NiZn2Al6 (P-62m)

The starting structure is a calculated one from the Alexandria database (agm003501421).

Method
Structure relaxed by r2SCAN in our DFT code. Relaxed separately: PBEsol (our DFT code) and the machine-learned potential MACE-MPA-0.

Computing times, on virtual CPUs of a shared AMD EPYC server
Method | k-points | One run
r2SCAN (our DFT code) | 6×6×10 | 46 s on 1 CPU
r2SCAN (VASP) | 6×6×10 | not given
PBEsol (our DFT code) | 6×6×10 | 26 s on 1 CPU
MGGAC (VASP) | 6×6×10 | not given
r2SCAN+rVV10 (our DFT code) | 6×6×10 | 31 s on 1 CPU
HSE06 (our DFT code) | 6×6×10 | 62 s on 6 CPUs
HSE12s (our DFT code) | 6×6×10 | 76 s on 6 CPUs
MACE-MPA-0 | n/a | under 1 s on 1 CPU
PBEsol+DMFT (w2dynamics) | 10×6×6 | not given
One run is the wall time to compute the 9-atom cell from scratch, at fixed geometry with those k-points, plus any analysis of its bands, orbitals and charges, which differs between methods. DMFT's k-points and times are for primitive cells, which can have fewer atoms, and one run covers its bands and all the iterations of its loop.

The properties listed below are for a state with no moment on Ni. The density of states is a broadened average over interpolated bands, and can be 20% or more from the value at the Fermi level itself.

Structure
{"space_group": "P-62m (No. 189)", "abc_angstrom": [6.907, 6.907, 3.262], "angles": [90, 90, 120], "sites": [["Al", "3f", 0, 0.6305, 0], ["Al", "3g", 0, 0.262, 0.5], ["Ni", "1a", 0, 0, 0], ["Zn", "2d", 0.3333, 0.6667, 0.5]]}

Properties
Property | r2SCAN | PBEsol | MACE-MPA-0
Formation energy (eV/atom) | −0.134 | −0.154 | −0.141
Volume per atom (Å³) | 14.98 | 15.04 | 15.26
Bulk modulus (GPa) | n/a | 90 | 77
Density of states at E_F (states/eV per atom) | 0.28 | 0.30 | n/a
Highest phonon at Γ (cm⁻¹) | n/a | 322 | 291

It has no band gap in r2SCAN. It has none in HSE06 or HSE12s either. Dynamical mean-field theory (PBEsol+DMFT in w2dynamics; U = 8.5 eV and J = 0.93 eV on Ni d) describes the paramagnet at 600 K. Such results depend on U and J. The paramagnet is a Fermi liquid. It has a mass enhancement of 1.0 and no large unscreened d moment.

Stability
At 0 K, PBEsol finds no imaginary vibration at the zone centre, though MACE-MPA-0 finds it unstable, with imaginary vibration in a supercell of 18 atoms (down to 53i cm⁻¹).